Relaxed structures: TaMoSe4

In a sheet of TaMoSe4, a fraction x of the Ta atoms was replaced by W. Every composition used one cell of 12 atoms with 2 of these sites, and the atoms and the in-plane lattice relaxed.

A sheet of TaWMo2Se8, relaxed in PBEsol (Quantum ESPRESSO):
12
Lattice="0 -6.6091 0 5.7237 3.3046 0 0 0 16.3325" pbc="T T F"
Se 0.968 -4.976 6.496
Se 3.813 -3.305 6.509
Se 0.968 -1.633 6.496
Se 3.794 0 6.484
W 5.717 -3.305 8.166
Mo 2.871 -1.647 8.166
Ta 5.711 0 8.166
Mo 2.871 1.647 8.166
Se 0.968 -4.976 9.836
Se 3.813 -3.305 9.824
Se 0.968 -1.633 9.836
Se 3.794 0 9.848
